Relaxed structures: ScAlN2

Films of ScAlN2 with (110) faces were cut to different thicknesses. Each has the bulk's composition, and bare surfaces. Indices refer to the conventional cell of the ordered crystal (P4/mmm). On the cubic axes of the simpler crystal in which Al and Sc aren't told apart, (110) is of the type {100}. The in-plane lattice was held at the bulk's, and all atoms relaxed.

The (110) surface of ScAlN2 (P4/mmm), 10.7 Å film, relaxed in PBEsol (VASP):
20
Lattice="4.3149 0 0 0 4.2947 0 0 0 21.5893" pbc="T T F"
Sc 2.157 0 6.448
N 2.157 2.147 6.469
N 0 0 6.681
Al 0 2.147 6.737
N 2.157 0 8.63
Al 0 0 8.684
N 0 2.147 8.714
Sc 2.157 2.147 8.65
N 0 0 10.795
Sc 2.157 0 10.795
Al 0 2.147 10.795
N 2.157 2.147 10.795
Al 0 0 12.906
N 0 2.147 12.875
Sc 2.157 2.147 12.939
N 2.157 0 12.959
N 0 0 14.908
Al 0 2.147 14.852
Sc 2.157 0 15.141
N 2.157 2.147 15.12
